Relaxed structures: CsLiIrCl6

In CsLiIrCl6, every Cs atom was replaced by K, Rb or Tl. Each began in the structure of CsLiIrCl6, and the atoms and the lattice relaxed within its symmetry.

CsLiIrCl6 (P312), spin-polarized, relaxed in r2SCAN (GPAW):
{"group": "P312", "cell": {"a": 6.332, "c": 7.839}, "sites": [["Cl", "6l", 0.3749, 0.0256, 0.6715], ["Cs", "1a", 0, 0, 0], ["Ir", "1f", "2/3", "1/3", 0.5], ["Li", "1d", "1/3", "2/3", 0.5]]}

TlLiIrCl6 (P312), relaxed in r2SCAN (GPAW):
{"group": "P312", "cell": {"a": 6.378, "c": 6.344}, "sites": [["Cl", "6l", 0.3829, 0.024, 0.7146], ["Ir", "1f", "2/3", "1/3", 0.5], ["Li", "1d", "1/3", "2/3", 0.5], ["Tl", "1a", 0, 0, 0]]}

RbLiIrCl6 (P312), held on the lattice of CsLiIrCl6, spin-polarized, relaxed in PBEsol (GPAW):
{"group": "P312", "cell": {"a": 6.291, "c": 7.7}, "sites": [["Cl", "6l", 0.3724, 0.026, 0.6738], ["Ir", "1f", "2/3", "1/3", 0.5], ["Li", "1d", "1/3", "2/3", 0.5], ["Rb", "1a", 0, 0, 0]]}
